Relaxed structures: InAlPAs

Hydrostatic pressure was applied to InAlPAs. The atoms and the lattice relaxed at each pressure.

InAlPAs (Pmm2), at 1.5 GPa, relaxed in PBE (VASP):
{"group": "Pmm2", "cell": {"a": 4.077, "b": 4.107, "c": 5.801}, "sites": [["Al", "1a", 0, 0, 0.9915], ["As", "1b", 0, 0.5, 0.2268], ["In", "1d", 0.5, 0.5, 0.5094], ["P", "1c", 0.5, 0, 0.7722]]}
